YbScRh2Te2 (P-4m2)

This crystal was modelled from ScRhTe (F-43m) by replacing 50% of the Sc by Y in an ordered pattern, then replacing Y by Yb.

How was it computed?
Structure relaxed by r2SCAN in the program VASP. Also run on that structure: the hybrid HSE06 (VASP). Relaxed separately: PBEsol (VASP) and the machine-learned potential PET-OMat-S.

Computing times, on virtual CPUs of a shared Intel Xeon server
Method | k-points | One run
r2SCAN (VASP) | 8×8×6 | 2.7 min on 2 CPUs
PBEsol (VASP) | 8×8×6 | 1.7 min on 1 CPU
SCAN+rVV10 (VASP) | 8×8×6 | 3.8 min on 2 CPUs
HSE06 (VASP) | 8×8×6 | 19 min on 16 CPUs
PET-OMat-S | n/a | under 1 s on 1 CPU
One run is the wall time to compute the 6-atom cell from scratch, at fixed geometry with those k-points, plus any analysis of its bands, orbitals and charges, which differs between methods. HSE06 (VASP) takes its exact exchange from every second k-point along each axis.

r2SCAN: The 4f electrons are frozen in the core as in Yb2+, so there are no 4f levels or moments. HSE06: The 4f electrons are frozen in the core as in Yb2+, so there are no 4f levels or moments. PBEsol: The 4f electrons are frozen in the core as in Yb2+, so there are no 4f levels or moments; without U the 4f levels lie too near the Fermi level. r2SCAN (VASP): With the Yb_2 pseudopotential, volumes can be far from those in all-electron runs with the same functional: YbO's is 5% smaller and YbF2's over 10% smaller, while YbS's is 4% larger. PBEsol (VASP): With the Yb_2 pseudopotential, volumes can be far from those in all-electron runs with the same functional: YbO's is 5% smaller and YbF2's over 10% smaller, while YbS's is 4% larger. HSE06 tends to make a metal's bands too wide and its moments too large, so a GGA is often nearer to measurement. The density of states is a broadened average over interpolated bands, and can be 20% or more from the value at the Fermi level itself.

Where are the atoms?
The crystal is tetragonal, P-4m2 (No. 115), with a = 4.498 Å, c = 6.393 Å. Its sites are Sc 1a (0, 0, 0); Yb 1c (1/2, 1/2, 1/2); Rh 2g (0, 1/2, 0.230); Te 1d (0, 0, 1/2), 1b (1/2, 1/2, 0).

What does the calculation predict?
Formation energy (eV/atom): r2SCAN gives −1.152, PBEsol gives −1.032, PET-OMat-S gives −1.057
Volume per atom (Å³): r2SCAN gives 21.56, PBEsol gives 20.96, PET-OMat-S gives 21.72
Bulk modulus (GPa): PET-OMat-S gives 106
Density of states at E_F (states/eV per atom): r2SCAN gives 0.54, HSE06 gives 0.38, PBEsol gives 0.57

It has no band gap in r2SCAN. It has none in HSE06 either.

What is known of its stability?
At 0 K, PET-OMat-S finds no imaginary vibration in a supercell of 48 atoms.